KNaSr2Br6 (R3)

The starting structure is a calculated one from the Alexandria database (agm004955960).

How was it computed?
The geometry is from PBEsol (GPAW, 500 eV cutoff) under symmetry constraints. Single-point runs followed with the hybrid HSE06 (Quantum ESPRESSO). Values from the machine-learned potential PET-OMAD-S follow a separate relaxation.

Computing times, on virtual CPUs of a shared Intel Xeon server
Method | k-points | One run
PBEsol (GPAW) | 4×4×4 | 3.2 min on 2 CPUs
r2SCAN (GPAW) | 4×4×4 | 6.6 min on 8 CPUs
mTASK (VASP) | 4×4×4 | not given
HSE06 (Quantum ESPRESSO) | 2×2×2 | not given
DD-r2SCANH (VASP) | 2×2×2 | not given
HSE06+BSE (VASP) | 4×4×4 | not given
PET-OMAD-S | n/a | under 1 s on 1 CPU
One run is the wall time to compute the 10-atom cell from scratch, at fixed geometry with those k-points, plus any analysis of its bands, orbitals and charges, which differs between methods. One run of DD-r2SCANH (VASP) leaves out the run for its permittivity. The time of a method with +BSE in its name includes its semilocal bands and screening, but not the run whose gap it borrows.

The formation energy's elemental references include the Br2 molecule.

What does the calculation predict?
Property | Method and value
Band gap (eV) | PBEsol gives 4.46, HSE06 gives 5.71
Formation energy (eV/atom) | PBEsol gives −2.064, PET-OMAD-S gives −2.042
Volume per atom (Å³) | PBEsol gives 35.51, PET-OMAD-S gives 35.48
Bulk modulus (GPa) | PBEsol gives 19, PET-OMAD-S gives 18

In PBEsol the gap is direct; the valence edge is mainly Br p. mTASK in the program VASP disagrees on the band gap, giving 8.57 eV. The hybrid DD-r2SCANH in the program VASP disagrees on the band gap, giving 7.44 eV. Excitons were added by the Bethe-Salpeter equation (HSE06+BSE, in VASP), on PBEsol bands moved rigidly to the gap of HSE06. The equation's k-mesh and limited bands can put its refractive index 5% off, or 10% near the absorption edge. HSE06's gap is often 1 to 3 eV too narrow in a wide-gap crystal, and about 1 eV in a thin film, which puts the excitons too low by as much, and an index up to 15% too high. In HSE06+BSE, the mean refractive index at 589 nm is 1.85.

What is known of its stability?
At 0 K, PBEsol finds no imaginary vibration at the zone centre.

Where are the atoms?
The crystal is trigonal (R3). Its primitive cell in POSCAR format:
KNaSr2Br6
1.0
3.8806 2.2404 6.8081
-3.8806 2.2404 6.8081
0 -4.4809 6.8081
Na K Br Sr
1 1 6 2
Direct
0.5099 0.5099 0.5099
0.9993 0.9993 0.9993
0.4225 0.8047 0.1109
0.8047 0.1109 0.4225
0.1109 0.4225 0.8047
0.5785 0.3384 0.9138
0.3384 0.9138 0.5785
0.9138 0.5785 0.3384
0.7111 0.7111 0.7111
0.2053 0.2053 0.2053